Relaxed structures from a DFT study of H on N's site in AlN (P63mc)

They can include metastable forms and reference structures, such as a clean host or a free molecule. Learned potentials proposed many of the starting structures, and made any amorphous part.

A periodic cell (Al32HN31, charge +1, atomic moments summing to 0.4 μB), relaxed in r2SCAN:
64
Lattice="7.7677 2.6908 -4.9791 -1.5535 8.0724 -4.9791 7.7677 2.6908 4.9791" pbc="T T T"
N 4.66 9.851 -8.049
N 7.755 9.938 -8.014
Al 3.106 8.954 -7.44
Al 6.225 8.982 -7.431
N 4.667 6.279 -5.544
N 7.769 6.265 -5.536
N 3.115 8.972 -5.548
N 6.229 8.958 -5.535
N 9.323 8.968 -5.549
N 10.876 11.653 -5.546
Al 7.702 4.452 -5.184
Al 4.644 4.489 -4.975
Al 9.328 7.18 -4.96
Al 4.676 9.857 -4.972
Al 10.875 9.86 -4.953
Al 12.426 12.541 -4.975
Al -0.003 7.187 -4.94
Al 3.115 7.18 -4.95
Al 6.219 7.164 -4.945
Al 7.78 9.845 -4.932
H 7.319 4.301 -3.453
N 4.629 4.487 -3.07
N 10.926 4.496 -3.066
N 3.122 7.178 -3.054
N 9.35 7.202 -3.064
N 12.435 7.186 -3.076
N 4.692 9.848 -3.08
N 10.886 9.869 -3.053
N 1.543 4.507 -3.038
N 6.264 7.125 -3.037
N 7.776 9.86 -3.038
N 13.984 9.885 -3.044
Al 6.079 3.518 -2.48
Al -0.006 3.603 -2.48
Al 3.081 3.594 -2.456
Al 1.559 6.304 -2.461
Al 4.668 6.275 -2.46
Al 10.888 6.285 -2.467
Al 3.143 8.964 -2.468
Al 6.236 8.953 -2.463
Al 9.339 8.989 -2.453
Al 12.439 8.977 -2.466
Al 9.437 3.63 -2.371
Al 7.855 6.346 -2.379
N 1.54 0.906 -0.551
N 3.112 3.591 -0.566
N 6.242 3.601 -0.612
N 13.924 6.242 -0.634
N 4.67 6.285 -0.566
N 10.865 6.281 -0.566
N 6.222 8.973 -0.566
N 9.321 8.986 -0.552
N 9.348 3.575 -0.505
N 7.772 6.302 -0.515
Al 3.115 1.801 0.018
Al 4.663 4.498 0.011
Al 7.79 4.496 0.021
Al 10.898 4.495 0.048
Al 6.205 7.192 0.043
Al 9.335 7.2 0.05
N 7.765 4.484 1.937
N 10.882 4.491 1.941
Al 6.196 3.566 2.46
Al 9.331 3.581 2.501

A periodic cell (Al32HN31, charge +2), relaxed in HSE06:
64
Lattice="7.7677 2.6908 -4.9791 -1.5535 8.0724 -4.9791 7.7677 2.6908 4.9791" pbc="T T T"
N 4.673 9.881 -8.037
N 7.758 9.875 -8.036
Al 3.109 8.951 -7.445
Al 6.213 8.967 -7.435
N 7.771 6.298 -5.553
N 9.318 8.97 -5.552
N 10.875 11.66 -5.55
N 4.663 6.277 -5.547
N 3.112 8.972 -5.55
N 6.218 8.965 -5.543
Al 7.77 4.485 -5.427
Al 4.655 4.495 -4.964
Al -0.001 7.164 -4.963
Al 3.107 7.175 -4.962
Al 6.202 7.174 -4.963
Al 9.334 7.181 -4.964
Al 4.665 9.846 -4.952
Al 10.872 9.866 -4.962
Al 12.428 12.548 -4.963
Al 7.767 9.845 -4.947
N 1.555 4.491 -3.064
N 4.67 4.489 -3.06
N 10.863 4.489 -3.061
N 3.107 7.178 -3.061
N 6.216 7.166 -3.059
N 9.312 7.158 -3.059
N 12.413 7.176 -3.063
N 4.657 9.86 -3.063
N 7.774 9.85 -3.057
N 10.88 9.864 -3.064
N 13.974 9.877 -3.062
H 7.768 4.489 -2.924
Al -0.004 3.64 -2.5
Al 3.093 3.587 -2.47
Al 1.569 6.273 -2.469
Al 4.652 6.284 -2.46
Al 10.875 6.281 -2.458
Al 3.118 8.961 -2.467
Al 6.208 8.982 -2.467
Al 9.339 8.977 -2.466
Al 12.426 8.969 -2.466
Al 6.067 3.509 -2.391
Al 9.469 3.504 -2.392
Al 7.762 6.444 -2.388
N 1.572 0.886 -0.576
N 3.109 3.586 -0.574
N 6.226 3.594 -0.55
N 9.315 3.593 -0.551
N 4.659 6.28 -0.57
N 10.878 6.281 -0.566
N 13.968 6.27 -0.576
N 6.214 8.97 -0.571
N 9.319 8.967 -0.571
N 7.768 6.263 -0.547
Al 3.119 1.799 0.013
Al 4.643 4.501 0.026
Al 10.896 4.499 0.029
Al 6.192 7.184 0.028
Al 9.34 7.185 0.026
Al 7.77 4.481 0.067
N 10.892 4.488 1.919
N 7.769 4.484 2.005
Al 6.166 3.565 2.476
Al 9.372 3.56 2.476

A periodic cell (Al32HN31, charge +1, net moment 1 μB), relaxed in HSE06:
64
Lattice="7.7677 2.6908 -4.9791 -1.5535 8.0724 -4.9791 7.7677 2.6908 4.9791" pbc="T T T"
N 7.778 9.842 -8.046
N 4.676 9.937 -8.017
Al 3.109 8.978 -7.447
Al 6.208 8.986 -7.435
N 3.121 8.968 -5.551
N 4.656 6.281 -5.536
N 7.76 6.266 -5.532
N 6.211 8.971 -5.544
N 9.315 8.964 -5.537
N 10.877 11.668 -5.535
Al 7.829 4.453 -5.181
Al 4.651 4.496 -4.954
Al 0.013 7.156 -4.971
Al 3.103 7.177 -4.954
Al 6.199 7.178 -4.955
Al 7.758 9.858 -4.964
Al 10.866 9.871 -4.951
Al 9.308 7.168 -4.944
Al 4.66 9.856 -4.94
Al 12.429 12.572 -4.943
H 8.198 4.273 -3.424
N 4.602 4.501 -3.058
N 10.907 4.489 -3.066
N 6.173 7.214 -3.059
N 7.766 9.86 -3.073
N 10.866 9.871 -3.054
N 1.538 4.481 -3.046
N 9.269 7.126 -3.039
N 3.093 7.183 -3.05
N 12.403 7.186 -3.035
N 4.659 9.881 -3.044
N 13.96 9.884 -3.037
Al 9.469 3.506 -2.477
Al -0.017 3.604 -2.48
Al 3.074 3.581 -2.46
Al 1.566 6.258 -2.457
Al 4.643 6.288 -2.456
Al 10.859 6.275 -2.455
Al 3.133 8.968 -2.456
Al 6.205 8.998 -2.46
Al 9.314 8.961 -2.468
Al 12.413 8.979 -2.45
Al 6.086 3.628 -2.375
Al 7.671 6.361 -2.38
N 1.611 0.864 -0.621
N 3.094 3.586 -0.558
N 9.298 3.602 -0.61
N 4.651 6.283 -0.557
N 10.872 6.28 -0.565
N 6.21 8.98 -0.558
N 9.329 8.958 -0.572
N 6.187 3.587 -0.511
N 7.755 6.298 -0.515
N 13.992 6.292 -0.55
Al 3.131 1.792 0.009
Al 7.747 4.495 0.029
Al 10.877 4.497 0.016
Al 9.329 7.18 0.036
Al 4.63 4.5 0.052
Al 6.186 7.193 0.05
N 7.767 4.485 1.943
N 10.878 4.489 1.907
Al 6.193 3.594 2.5
Al 9.347 3.572 2.47

A periodic cell (Al32HN31), relaxed in HSE06:
64
Lattice="7.7677 2.6908 -4.9791 -1.5535 8.0724 -4.9791 7.7677 2.6908 4.9791" pbc="T T T"
N 4.641 9.853 -8.062
N 7.738 9.901 -8.04
Al 6.197 8.97 -7.454
N 4.641 6.26 -5.565
N 7.748 6.25 -5.552
N 6.201 8.942 -5.555
N 3.102 8.954 -5.581
N 9.301 8.961 -5.579
N 10.852 11.645 -5.569
Al 7.704 4.452 -4.989
Al 6.196 7.149 -4.963
Al -0.027 7.176 -4.962
Al 3.094 7.165 -4.975
Al 9.306 7.173 -4.993
Al 7.75 9.831 -4.953
Al 4.652 9.855 -4.99
Al 10.849 9.852 -4.978
Al 12.401 12.538 -4.981
N 10.929 4.441 -3.122
N 1.519 4.481 -3.063
N 4.628 4.471 -3.088
N 6.228 7.134 -3.059
N 12.388 7.148 -3.077
N 3.106 7.153 -3.077
N 9.308 7.236 -3.119
N 4.667 9.848 -3.087
N 7.747 9.859 -3.054
N 10.86 9.867 -3.078
N 13.951 9.865 -3.056
Al 3.078 3.579 -2.488
Al 6.195 3.582 -2.54
Al 10.794 6.23 -2.491
Al 1.534 6.285 -2.489
Al 4.656 6.255 -2.481
Al 3.122 8.945 -2.496
Al 6.21 8.945 -2.478
Al 12.4 8.947 -2.487
Al 9.309 8.983 -2.48
Al 10.857 11.652 -2.491
Al 9.367 3.632 -2.435
Al 7.824 6.281 -2.441
H 9.019 5.2 -2.102
N 1.519 0.897 -0.57
N 3.091 3.575 -0.595
N 6.213 3.585 -0.621
N 4.636 6.264 -0.581
N 10.837 6.262 -0.581
N 13.934 6.252 -0.601
N 6.191 8.963 -0.578
N 9.299 8.967 -0.573
N 9.304 3.535 -0.535
N 7.713 6.291 -0.538
Al 3.103 1.778 -0.015
Al 4.641 4.47 0.001
Al 7.756 4.481 0.01
Al 10.851 4.468 0.014
Al 6.171 7.176 0.026
Al 9.289 7.169 0.017
Al 12.387 7.16 -0.01
N 7.733 4.474 1.911
N 10.848 4.474 1.913
Al 6.177 3.567 2.479
Al 9.289 3.581 2.494
Al 7.736 6.267 2.494

A periodic cell (Al32HN31, charge -1, net moment 1 μB), relaxed in HSE06:
64
Lattice="7.7677 2.6908 -4.9791 -1.5535 8.0724 -4.9791 7.7677 2.6908 4.9791" pbc="T T T"
N 7.817 9.848 -8.03
N 4.712 9.933 -8.032
Al 3.15 8.984 -7.446
Al 6.248 8.984 -7.447
N 7.812 6.296 -5.627
N 4.692 6.262 -5.543
N 3.133 8.949 -5.549
N 6.246 8.949 -5.548
N 9.361 8.944 -5.535
N 10.919 11.642 -5.534
Al 7.769 4.491 -5.036
Al 9.336 7.141 -4.958
Al 3.138 7.159 -4.956
Al 4.687 9.835 -4.954
Al 7.801 9.842 -4.957
Al 12.469 12.565 -4.958
Al 4.716 4.466 -4.944
Al 6.26 7.139 -4.944
Al 0.028 7.174 -4.95
Al 10.905 9.851 -4.949
H 6.77 5.067 -3.772
N 1.594 4.477 -3.065
N 10.921 4.454 -3.05
N 9.292 7.101 -3.053
N 3.14 7.158 -3.053
N 12.423 7.171 -3.06
N 4.691 9.837 -3.062
N 7.797 9.844 -3.06
N 13.985 9.877 -3.062
N 4.65 4.459 -3.045
N 6.233 7.199 -3.044
N 10.894 9.857 -3.049
Al 3.128 3.569 -2.459
Al 9.287 3.612 -2.474
Al 10.88 6.245 -2.468
Al 1.592 6.26 -2.461
Al 4.704 6.255 -2.468
Al 3.145 8.947 -2.459
Al 9.331 8.927 -2.468
Al 6.245 8.961 -2.459
Al 12.451 8.958 -2.462
Al 6.318 3.717 -2.432
Al 7.71 6.115 -2.441
N 1.586 0.88 -0.609
N 3.125 3.564 -0.56
N 13.994 6.237 -0.644
N 4.686 6.265 -0.563
N 10.91 6.263 -0.57
N 6.246 8.967 -0.56
N 9.352 8.959 -0.57
N 6.211 3.55 -0.511
N 9.38 3.556 -0.539
N 7.8 6.297 -0.517
Al 3.124 1.772 0.03
Al 4.673 4.468 0.025
Al 7.794 4.47 -0.037
Al 10.914 4.471 0.022
Al 6.238 7.174 0.022
Al 9.361 7.169 0.022
N 7.792 4.473 1.895
N 10.91 4.474 1.92
Al 6.228 3.57 2.455
Al 9.351 3.572 2.474
Al 7.792 6.28 2.453

A periodic cell (Al32HN31, charge -2), relaxed in HSE06:
64
Lattice="7.7677 2.6908 -4.9791 -1.5535 8.0724 -4.9791 7.7677 2.6908 4.9791" pbc="T T T"
N 7.807 9.842 -8.042
N 4.697 9.965 -8.026
Al 3.134 9.007 -7.453
Al 6.228 9.004 -7.454
N 7.782 6.284 -5.639
N 3.117 8.949 -5.555
N 6.224 8.957 -5.558
N 4.671 6.272 -5.545
N 9.342 8.944 -5.535
N 10.909 11.655 -5.531
Al 7.825 4.464 -4.955
Al 6.247 7.143 -4.951
Al 9.295 7.129 -4.952
Al 0.015 7.188 -4.964
Al 3.121 7.166 -4.955
Al 7.779 9.859 -4.985
Al 10.884 9.861 -4.952
Al 12.458 12.602 -4.954
Al 4.706 4.471 -4.949
Al 4.661 9.834 -4.943
H 6.743 5.066 -3.714
N 1.572 4.486 -3.06
N 4.596 4.467 -3.057
N 10.932 4.464 -3.06
N 3.124 7.165 -3.051
N 6.202 7.226 -3.059
N 12.394 7.189 -3.053
N 4.677 9.843 -3.053
N 7.778 9.846 -3.09
N 10.869 9.872 -3.053
N 13.952 9.892 -3.06
N 9.259 7.1 -3.048
Al 9.238 3.648 -2.561
Al 3.098 3.572 -2.464
Al 1.576 6.265 -2.459
Al 4.7 6.253 -2.47
Al 10.853 6.251 -2.474
Al 9.304 8.928 -2.474
Al 3.136 8.954 -2.456
Al 6.231 8.973 -2.464
Al 12.424 8.973 -2.461
Al 6.296 3.794 -2.397
Al 7.638 6.068 -2.422
N 1.615 0.86 -0.687
N 13.992 6.266 -0.652
N 3.093 3.571 -0.564
N 9.357 3.567 -0.579
N 4.665 6.273 -0.561
N 10.892 6.275 -0.579
N 6.224 8.985 -0.563
N 9.342 8.969 -0.576
N 6.145 3.529 -0.47
N 7.785 6.354 -0.487
Al 7.745 4.493 -0.121
Al 3.102 1.775 0.019
Al 4.638 4.471 0.036
Al 10.887 4.479 -0.005
Al 6.218 7.194 0.027
Al 9.346 7.186 0.028
N 7.773 4.481 1.853
N 10.895 4.485 1.891
Al 6.218 3.588 2.445
Al 9.332 3.58 2.427
Al 7.766 6.277 2.44

A periodic cell (Al32HN31, charge -3, net moment 1 μB), relaxed in HSE06:
64
Lattice="7.7677 2.6908 -4.9791 -1.5535 8.0724 -4.9791 7.7677 2.6908 4.9791" pbc="T T T"
N 7.826 9.839 -8.027
N 4.622 9.865 -8.027
Al 6.218 9.024 -7.461
Al 3.098 8.998 -7.438
N 7.761 6.372 -5.696
N 4.654 6.306 -5.564
N 6.214 8.989 -5.557
N 3.09 8.973 -5.54
N 9.351 8.968 -5.548
N 10.914 11.68 -5.549
Al 4.691 4.503 -4.965
Al 3.105 7.191 -4.952
Al 6.235 7.177 -4.962
Al 9.293 7.162 -4.96
Al 4.647 9.876 -4.964
Al 7.789 9.862 -4.961
Al 10.884 9.89 -4.963
Al 7.74 4.577 -4.878
Al -0.011 7.246 -4.942
Al 12.456 12.634 -4.945
H 7.783 3.314 -3.665
N 1.582 4.495 -3.101
N 4.648 4.484 -3.072
N 10.895 4.477 -3.058
N 3.131 7.18 -3.054
N 6.204 7.246 -3.071
N 9.319 7.225 -3.067
N 12.387 7.215 -3.075
N 4.664 9.879 -3.07
N 7.764 9.88 -3.065
N 10.858 9.894 -3.062
N 13.949 9.906 -3.098
Al 7.755 6.059 -2.586
Al 3.121 3.601 -2.48
Al 6.41 3.693 -2.49
Al 1.58 6.271 -2.469
Al 4.714 6.272 -2.495
Al 10.836 6.275 -2.488
Al 3.119 8.982 -2.469
Al 6.216 8.997 -2.469
Al 9.304 8.985 -2.468
Al 12.418 8.999 -2.485
Al 9.172 3.652 -2.444
N 13.953 6.307 -0.671
N 1.561 0.93 -0.648
N 3.089 3.601 -0.58
N 4.663 6.296 -0.585
N 7.768 6.337 -0.569
N 10.884 6.296 -0.586
N 6.219 9.014 -0.571
N 9.321 9.004 -0.572
N 6.14 3.568 -0.512
N 9.419 3.555 -0.489
Al 7.776 4.478 -0.175
Al 3.068 1.808 0.028
Al 4.639 4.496 0.011
Al 10.91 4.5 0.02
Al 6.224 7.208 -0.015
Al 9.318 7.195 -0.017
N 7.758 4.511 1.827
N 10.886 4.511 1.914
Al 6.207 3.624 2.433
Al 9.302 3.625 2.448
Al 7.761 6.306 2.405

A periodic cell (Al32HN31, charge -4), relaxed in HSE06:
64
Lattice="7.7677 2.6908 -4.9791 -1.5535 8.0724 -4.9791 7.7677 2.6908 4.9791" pbc="T T T"
N 4.613 9.871 -8.022
N 7.828 9.857 -8.029
Al 6.218 9.041 -7.464
Al 3.092 9.005 -7.435
N 7.752 6.375 -5.709
N 4.654 6.305 -5.565
N 6.212 8.988 -5.564
N 9.353 8.961 -5.55
N 3.088 8.966 -5.54
N 10.925 11.674 -5.539
Al 4.694 4.499 -4.96
Al 6.24 7.169 -4.954
Al 4.645 9.868 -4.959
Al 7.791 9.862 -4.977
Al 10.885 9.882 -4.963
Al 9.277 7.143 -4.937
Al -0.008 7.249 -4.941
Al 3.108 7.188 -4.944
Al 12.462 12.638 -4.937
Al 7.768 4.585 -4.808
H 7.768 3.321 -3.62
N 1.555 4.501 -3.104
N 4.566 4.474 -3.078
N 10.994 4.476 -3.054
N 12.389 7.219 -3.069
N 6.205 7.26 -3.074
N 9.334 7.263 -3.058
N 4.696 9.877 -3.066
N 7.774 9.885 -3.078
N 10.861 9.906 -3.062
N 13.937 9.918 -3.101
N 3.143 7.172 -3.049
Al 7.775 5.974 -2.598
Al 3.075 3.593 -2.475
Al 6.347 3.746 -2.503
Al 9.206 3.744 -2.501
Al 4.741 6.249 -2.501
Al 1.578 6.275 -2.469
Al 10.823 6.266 -2.493
Al 3.169 8.97 -2.459
Al 6.239 8.995 -2.47
Al 9.31 8.999 -2.464
Al 12.414 9.001 -2.484
N 1.573 0.91 -0.669
N 13.954 6.298 -0.669
N 3.076 3.595 -0.577
N 4.664 6.286 -0.586
N 7.766 6.348 -0.554
N 10.883 6.29 -0.59
N 6.224 9.012 -0.567
N 9.325 9.004 -0.565
N 6.121 3.552 -0.497
N 9.417 3.551 -0.505
Al 7.765 4.481 -0.223
Al 3.056 1.806 0.047
Al 4.629 4.486 0.019
Al 10.905 4.494 0.009
Al 6.223 7.204 -0.018
Al 9.318 7.191 -0.021
N 7.753 4.511 1.814
N 10.876 4.507 1.906
Al 6.211 3.623 2.437
Al 9.292 3.622 2.439
Al 7.744 6.304 2.398

A periodic cell (Al32HN31, charge -2, net moment 2 μB), relaxed in HSE06:
64
Lattice="7.7677 2.6908 -4.9791 -1.5535 8.0724 -4.9791 7.7677 2.6908 4.9791" pbc="T T T"
N 4.635 9.839 -8.04
N 7.804 9.846 -8.035
Al 6.223 8.996 -7.459
Al 3.098 8.971 -7.445
N 7.787 6.297 -5.62
N 6.221 8.957 -5.554
N 4.671 6.272 -5.546
N 3.104 8.955 -5.546
N 9.339 8.957 -5.548
N 10.894 11.65 -5.548
Al 3.118 7.168 -4.952
Al 9.315 7.152 -4.955
Al 4.662 9.85 -4.963
Al 7.777 9.863 -4.979
Al 10.883 9.861 -4.957
Al 12.444 12.573 -4.955
Al 4.702 4.471 -4.945
Al 7.769 4.482 -4.898
Al 6.246 7.145 -4.945
Al 0 7.195 -4.945
H 6.733 5.081 -3.687
N 1.573 4.481 -3.068
N 10.91 4.463 -3.056
N 3.133 7.16 -3.053
N 9.331 7.21 -3.061
N 12.41 7.181 -3.067
N 4.673 9.85 -3.068
N 7.771 9.867 -3.074
N 10.874 9.866 -3.055
N 13.968 9.878 -3.067
N 4.637 4.455 -3.044
N 6.227 7.21 -3.044
Al 3.11 3.573 -2.467
Al 6.345 3.634 -2.495
Al 9.171 3.674 -2.524
Al 7.791 6.141 -2.496
Al 1.571 6.272 -2.468
Al 4.703 6.253 -2.475
Al 10.855 6.257 -2.48
Al 3.121 8.957 -2.469
Al 6.228 8.973 -2.466
Al 9.315 8.975 -2.466
Al 12.431 8.967 -2.469
N 1.572 0.885 -0.626
N 3.103 3.574 -0.568
N 9.351 3.57 -0.56
N 4.668 6.273 -0.569
N 10.889 6.278 -0.575
N 13.974 6.251 -0.642
N 6.223 8.978 -0.568
N 9.332 8.978 -0.567
N 6.182 3.556 -0.535
N 7.779 6.321 -0.536
Al 7.767 4.484 -0.077
Al 3.09 1.783 0.034
Al 4.656 4.471 0.013
Al 10.881 4.477 0
Al 6.224 7.185 0.013
Al 9.335 7.182 0.016
N 7.762 4.487 1.869
N 10.875 4.481 1.905
Al 6.213 3.585 2.462
Al 9.31 3.593 2.467
Al 7.769 6.279 2.462

A periodic cell (Al32HN31, charge +2), relaxed in DD-RSH-CAM:
64
Lattice="7.7677 2.6908 -4.9791 -1.5535 8.0724 -4.9791 7.7677 2.6908 4.9791" pbc="T T T"
N 4.67 9.877 -8.036
N 7.762 9.871 -8.035
Al 3.106 8.948 -7.443
Al 6.213 8.967 -7.435
N 7.771 6.297 -5.558
N 9.319 8.968 -5.552
N 4.663 6.277 -5.547
N 3.111 8.971 -5.549
N 6.218 8.964 -5.544
N 10.877 11.66 -5.549
Al 7.77 4.485 -5.442
Al 4.655 4.494 -4.965
Al 0 7.165 -4.962
Al 3.108 7.174 -4.961
Al 6.202 7.173 -4.963
Al 9.332 7.18 -4.964
Al 4.665 9.843 -4.951
Al 10.873 9.866 -4.961
Al 12.428 12.551 -4.963
Al 7.768 9.842 -4.947
N 1.555 4.49 -3.065
N 4.665 4.488 -3.06
N 10.868 4.488 -3.06
N 3.109 7.177 -3.059
N 6.214 7.171 -3.059
N 9.314 7.162 -3.059
N 12.412 7.176 -3.064
N 4.657 9.861 -3.064
N 7.774 9.852 -3.058
N 10.88 9.864 -3.064
N 13.973 9.878 -3.062
H 7.768 4.489 -2.915
Al -0.005 3.64 -2.504
Al 3.089 3.585 -2.469
Al 1.573 6.27 -2.468
Al 4.654 6.283 -2.46
Al 10.874 6.281 -2.458
Al 3.123 8.96 -2.466
Al 6.208 8.987 -2.465
Al 9.34 8.98 -2.465
Al 12.426 8.969 -2.466
Al 6.05 3.5 -2.385
Al 9.486 3.494 -2.386
Al 7.762 6.464 -2.382
N 1.571 0.887 -0.581
N 3.107 3.584 -0.574
N 4.66 6.28 -0.57
N 10.878 6.281 -0.567
N 13.969 6.271 -0.582
N 6.214 8.973 -0.57
N 9.319 8.969 -0.57
N 6.223 3.592 -0.548
N 9.318 3.591 -0.549
N 7.768 6.267 -0.545
Al 3.118 1.798 0.013
Al 4.64 4.501 0.027
Al 10.899 4.499 0.029
Al 6.191 7.186 0.028
Al 9.342 7.187 0.026
Al 7.77 4.481 0.06
N 10.891 4.487 1.918
N 7.768 4.485 1.998
Al 6.165 3.566 2.472
Al 9.371 3.561 2.472

A periodic cell (Al32HN31, charge +1, net moment 1 μB), relaxed in DD-RSH-CAM:
64
Lattice="7.7677 2.6908 -4.9791 -1.5535 8.0724 -4.9791 7.7677 2.6908 4.9791" pbc="T T T"
N 7.781 9.842 -8.044
N 4.671 9.934 -8.016
Al 3.108 8.974 -7.446
Al 6.208 8.989 -7.433
N 3.116 8.968 -5.55
N 4.656 6.281 -5.532
N 7.761 6.265 -5.538
N 6.211 8.97 -5.543
N 9.316 8.961 -5.537
N 10.88 11.669 -5.536
Al 7.829 4.452 -5.188
Al 4.654 4.495 -4.952
Al 0.011 7.161 -4.97
Al 3.103 7.178 -4.952
Al 6.201 7.177 -4.953
Al 7.759 9.856 -4.965
Al 10.866 9.871 -4.95
Al 9.307 7.165 -4.942
Al 4.657 9.854 -4.939
Al 12.431 12.575 -4.941
H 8.211 4.263 -3.434
N 4.601 4.496 -3.055
N 10.909 4.486 -3.064
N 6.176 7.217 -3.056
N 7.767 9.858 -3.074
N 10.867 9.87 -3.054
N 1.537 4.481 -3.047
N 9.268 7.132 -3.037
N 3.097 7.181 -3.048
N 12.4 7.187 -3.033
N 4.658 9.881 -3.045
N 13.958 9.886 -3.035
Al 9.472 3.504 -2.476
Al -0.018 3.606 -2.484
Al 3.07 3.582 -2.46
Al 1.567 6.257 -2.457
Al 4.647 6.285 -2.454
Al 10.857 6.274 -2.454
Al 3.135 8.967 -2.456
Al 6.203 9.002 -2.46
Al 9.317 8.965 -2.467
Al 6.078 3.62 -2.37
Al 7.673 6.374 -2.374
Al 12.413 8.979 -2.447
N 1.609 0.864 -0.633
N 3.094 3.585 -0.558
N 9.301 3.6 -0.609
N 4.652 6.283 -0.555
N 10.873 6.281 -0.564
N 13.993 6.292 -0.556
N 6.21 8.98 -0.558
N 9.326 8.961 -0.571
N 6.182 3.585 -0.509
N 7.754 6.304 -0.513
Al 3.125 1.791 0.01
Al 7.746 4.496 0.021
Al 10.88 4.498 0.015
Al 9.33 7.183 0.038
Al 4.627 4.501 0.057
Al 6.184 7.195 0.055
N 7.766 4.486 1.939
N 10.881 4.489 1.905
Al 6.19 3.594 2.496
Al 9.348 3.572 2.462

A periodic cell (Al32HN31), relaxed in DD-RSH-CAM:
64
Lattice="7.7677 2.6908 -4.9791 -1.5535 8.0724 -4.9791 7.7677 2.6908 4.9791" pbc="T T T"
N 4.638 9.85 -8.062
N 7.742 9.899 -8.039
Al 6.198 8.971 -7.454
N 4.642 6.261 -5.564
N 7.747 6.252 -5.557
N 6.201 8.943 -5.556
N 3.102 8.953 -5.58
N 9.302 8.96 -5.578
N 10.853 11.645 -5.569
Al 7.704 4.452 -5.008
Al 6.197 7.15 -4.963
Al -0.026 7.177 -4.961
Al 3.094 7.164 -4.974
Al 9.305 7.173 -4.991
Al 7.751 9.831 -4.953
Al 4.652 9.852 -4.988
Al 10.85 9.852 -4.977
Al 12.401 12.539 -4.981
N 10.932 4.441 -3.121
N 1.519 4.48 -3.064
N 4.623 4.47 -3.087
N 6.228 7.138 -3.059
N 3.106 7.153 -3.076
N 9.309 7.237 -3.118
N 12.387 7.15 -3.076
N 4.667 9.848 -3.087
N 7.748 9.858 -3.055
N 10.859 9.866 -3.078
N 13.95 9.867 -3.056
Al 3.076 3.578 -2.486
Al 6.182 3.575 -2.534
Al 10.794 6.23 -2.49
Al 1.536 6.282 -2.487
Al 4.657 6.255 -2.481
Al 3.124 8.945 -2.496
Al 6.209 8.949 -2.477
Al 12.4 8.948 -2.486
Al 9.309 8.984 -2.48
Al 10.855 11.649 -2.489
Al 9.379 3.628 -2.429
Al 7.825 6.292 -2.435
H 9.013 5.196 -2.109
N 1.521 0.896 -0.575
N 3.09 3.574 -0.594
N 6.21 3.583 -0.617
N 4.636 6.265 -0.581
N 10.838 6.263 -0.581
N 13.932 6.251 -0.607
N 6.192 8.964 -0.577
N 9.299 8.967 -0.574
N 9.307 3.535 -0.532
N 7.714 6.293 -0.536
Al 3.103 1.778 -0.014
Al 4.638 4.471 0.003
Al 7.756 4.48 0.008
Al 10.853 4.469 0.015
Al 6.171 7.177 0.026
Al 9.291 7.17 0.019
Al 12.388 7.16 -0.009
N 7.734 4.474 1.909
N 10.849 4.474 1.913
Al 6.174 3.568 2.474
Al 9.291 3.58 2.491
Al 7.735 6.269 2.49

A periodic cell (Al32HN31, charge -1, net moment 1 μB), relaxed in DD-RSH-CAM:
64
Lattice="7.7677 2.6908 -4.9791 -1.5535 8.0724 -4.9791 7.7677 2.6908 4.9791" pbc="T T T"
N 7.817 9.841 -8.031
N 4.711 9.928 -8.03
Al 3.147 8.982 -7.446
Al 6.247 8.983 -7.445
N 7.814 6.299 -5.632
N 4.694 6.261 -5.543
N 3.132 8.948 -5.549
N 6.245 8.946 -5.547
N 9.36 8.945 -5.536
N 10.918 11.642 -5.535
Al 7.764 4.493 -5.052
Al 9.335 7.143 -4.957
Al 0.029 7.175 -4.951
Al 3.14 7.158 -4.955
Al 4.686 9.834 -4.953
Al 7.8 9.841 -4.957
Al 12.466 12.564 -4.957
Al 4.72 4.466 -4.942
Al 6.262 7.136 -4.942
Al 10.904 9.851 -4.949
H 6.79 5.055 -3.775
N 1.594 4.478 -3.066
N 10.927 4.457 -3.051
N 9.295 7.104 -3.052
N 3.143 7.157 -3.052
N 12.425 7.172 -3.059
N 4.689 9.837 -3.063
N 7.797 9.845 -3.06
N 13.985 9.875 -3.061
N 4.643 4.457 -3.042
N 6.231 7.206 -3.042
N 10.895 9.857 -3.05
Al 3.123 3.566 -2.458
Al 9.303 3.603 -2.47
Al 10.882 6.246 -2.466
Al 1.594 6.26 -2.461
Al 4.707 6.253 -2.468
Al 3.146 8.946 -2.46
Al 9.331 8.93 -2.467
Al 6.244 8.967 -2.458
Al 12.45 8.959 -2.461
Al 6.305 3.712 -2.429
Al 7.707 6.13 -2.438
N 1.586 0.88 -0.613
N 3.123 3.564 -0.559
N 13.992 6.233 -0.649
N 4.686 6.265 -0.563
N 10.912 6.265 -0.568
N 6.245 8.969 -0.559
N 9.353 8.96 -0.57
N 6.208 3.549 -0.509
N 9.381 3.555 -0.536
N 7.799 6.302 -0.514
Al 3.123 1.772 0.029
Al 4.67 4.468 0.028
Al 7.792 4.471 -0.041
Al 10.915 4.472 0.022
Al 6.235 7.177 0.025
Al 9.362 7.17 0.023
N 7.79 4.474 1.891
N 10.909 4.473 1.919
Al 6.228 3.567 2.453
Al 9.35 3.573 2.472
Al 7.793 6.281 2.451
